C4H8N10S8 (P-1)

This crystal was modelled from C4H8N10O8 (P-1) by replacing O by S.

r2SCAN+D3(BJ): meta-GGA DFT (our DFT code), gave the structure
HSE06+D3(BJ): hybrid DFT (our DFT code), relaxed for itself

Computing times, on virtual CPUs of a shared AMD EPYC server
Method | k-points | One run
r2SCAN+D3(BJ) (our DFT code) | 6×5×4 | 2 min on 2 CPUs
r2SCAN+D4 (our DFT code) | 6×5×4 | 66 s on 2 CPUs
RS-DDH (our DFT code) | 2×2×2 | 72 s on 1 CPU
HSE06+D3(BJ) (our DFT code) | 3×2×2 | 1.9 min on 1 CPU
One run is the wall time to compute the 30-atom cell from scratch, at fixed geometry with those k-points, plus any analysis of its bands, orbitals and charges, which differs between methods. One run of RS-DDH (our DFT code) leaves out the run for its permittivity. Semilocal runs correct the energies, forces and stresses of HSE06+D3(BJ) (our DFT code) for a coarse k-mesh, and a single run's time leaves them out.

An atom moved by 1.1 Å as the cell relaxed, so its bonds may not be those that it was built with. The cell's proportions changed by 33% as it relaxed. The formation energy's elemental references include diamond-cubic C and the S8 molecule. HSE06+D3(BJ) (our DFT code): In tests on layered crystals, this functional made a layer's own lattice about 1% too small, and put the layers about 3% too close. The HSE06+D3(BJ) k-mesh is coarse, which can put its gap about 0.05 eV off.

Property | Method and value
Band gap (eV) | r2SCAN+D3(BJ) gives 1.15, HSE06+D3(BJ) gives 1.87
Formation energy (eV/atom) | r2SCAN+D3(BJ) gives 0.170, HSE06+D3(BJ) gives 0.179
Volume per atom (Å³) | r2SCAN+D3(BJ) gives 13.49, HSE06+D3(BJ) gives 13.49
Bulk modulus (GPa) | HSE06+D3(BJ) gives 17

In r2SCAN+D3(BJ) the gap is indirect; the valence edge is mainly S p; the conduction edge is mainly N p and S p. Local-orbital LDA in the program CP2K disagrees on the formation energy, giving −0.067 eV/atom. The machine-learned potential SevenNet-0+D3(BJ) has no result, as it relaxes the crystal to another structure.

At 0 K, r2SCAN+D3(BJ) finds no imaginary vibration at the zone centre. In r2SCAN+D3(BJ) it is unstable against its elements.

Triclinic, P-1 (No. 2), with a = 6.386 Å, b = 7.794 Å, c = 9.189 Å, α = 74.9°, β = 84.4°, γ = 66.4°
H 2i (0.061, 0.237, 0.105), 2i (0.791, 0.400, 0.103), 2i (0.842, 0.173, 0.098), 2i (0.891, 0.216, 0.259)
C 2i (0.319, 0.354, 0.558), 2i (0.109, 0.439, 0.475)
N 2i (0.300, 0.274, 0.813), 2i (0.375, 0.366, 0.695), 2i (0.493, 0.261, 0.475), 2i (0.128, 0.405, 0.339), 2i (0.896, 0.255, 0.143)
S 2i (0.622, 0.717, 0.018), 2i (0.134, 0.156, 0.804), 2i (0.775, 0.146, 0.519), 2i (0.388, 0.274, 0.309)